Monoclinic Ti2SSe3 from first principles

Ti2SSe3 was modelled from Mo2SSe3 (Pmm2; itself made from MoSe2 by substitution) by replacing Mo by V, then replacing V by Ti, then rearranging the S and Se atoms into a pattern of space group P21/m.

How was it computed?
The geometry is from rVV10 (our DFT code, 420 eV cutoff) under symmetry constraints. Single-point runs followed with the hybrid HSE06 (our DFT code).

Computing times, on virtual CPUs of a shared AMD EPYC server
Method | k-points | One run
rVV10 (our DFT code) | 10×3×6 | 1.8 min on 1 CPU
r2SCAN+rVV10 (VASP) | 10×3×6 | not given
TM (VASP) | 10×3×6 | not given
HSE06 (our DFT code) | 10×3×6 | 2.1 min on 8 CPUs
One run is the wall time to compute the 12-atom cell from scratch, at fixed geometry with those k-points, plus any analysis of its bands, orbitals and charges, which differs between methods.

The formation energy's elemental references include the S8 molecule. The geometry comes from the rVV10 functional, which tends to make lattice constants too large, by up to about 3%.

Where are the atoms?
The crystal is monoclinic (P21/m). Its primitive cell in POSCAR format:
Ti2SSe3
1.0
3.4946 0 -0.0005
0 12.5727 -0.1056
0.0008 -0.0399 6.0467
S Se Ti
2 6 4
Direct
0 0.8832 0.1569
0.5 0.6255 0.3439
0 0.1316 0.1664
0.5 0.3771 0.3345
0.5 0.8714 0.6598
0 0.3796 0.8397
0.5 0.1291 0.6612
0 0.6374 0.841
0.5 0.9928 0.3232
0 0.5159 0.1777
0 0.0032 0.8316
0.5 0.5055 0.6693

What is known of its stability?
At 0 K, rVV10 finds no imaginary vibration at the zone centre.

What does the calculation predict?
Band gap (eV): rVV10 gives 0.00, HSE06 gives 0.45
Formation energy (eV/atom): rVV10 gives −1.041
Volume per atom (Å³): rVV10 gives 22.14
Bulk modulus (GPa): rVV10 gives 41
Harmonic-mean electron mass (m_e): HSE06 gives 0.843
Harmonic-mean hole mass (m_e): HSE06 gives 0.45
Shear modulus (GPa): rVV10 gives 16

It has no band gap in rVV10. The tight-binding model GFN1-xTB has no result, as it relaxes the crystal to another structure.